Crystal record: MoSiC2 (Ima2)

MoSiC2 was derived from MoSiC2 (R3m; itself made from SiC by substitution) by rearranging the Si and Mo atoms into a pattern of space group Cm.

Structure relaxed by PBE in a DFT program. Relaxed separately: the machine-learned potential PET-OMAD-S and r2SCAN.

Computing times, on virtual CPUs of a shared Intel Xeon (Granite Rapids) server
Method | k-points | One run
PBE | 6×6×6 | 2.9 min on 1 CPU
r2SCAN | 6×6×6 | 66 s on 1 CPU
PET-OMAD-S | n/a | under 1 s on 1 CPU
One run is the wall time to compute the 16-atom cell from scratch, at fixed geometry with those k-points, plus any analysis of its bands, orbitals and charges, which differs between methods.

The density of states is a broadened average over interpolated bands, and can be 20% or more from the value at the Fermi level itself. The formation energy's elemental references include diamond-cubic C.

Orthorhombic, Ima2 (No. 46), with a = 6.346 Å, b = 6.621 Å, c = 8.964 Å
C 4b (1/4, 0.017, 0.245), 8c (0.014, 0.269, 0.500), 4b (1/4, 0.499, 0.263)
Si 4b (1/4, 0.252, 0.372), 4a (0, 0, 0.125)
Mo 4a (0, 0, 0.615), 4b (3/4, 0.233, 0.382)

Formation energy (eV/atom): PBE gives 0.313, PET-OMAD-S gives 0.324, r2SCAN gives 0.277
Volume per atom (Å³): PBE gives 11.77, PET-OMAD-S gives 11.52, r2SCAN gives 11.65
Bulk modulus (GPa): PBE gives 211, PET-OMAD-S gives 215
Density of states within 0.4 eV of E_F (states/eV per atom): PBE gives 0.49, r2SCAN gives 0.43
Shear modulus (GPa): PBE gives 89, PET-OMAD-S gives 76

It has no band gap in PBE, and the states at the Fermi level are mainly Mo d.

At 0 K, PBE finds no imaginary vibration at the zone centre. In PBE another ordering, of space group R3m, lies 59 meV/atom lower.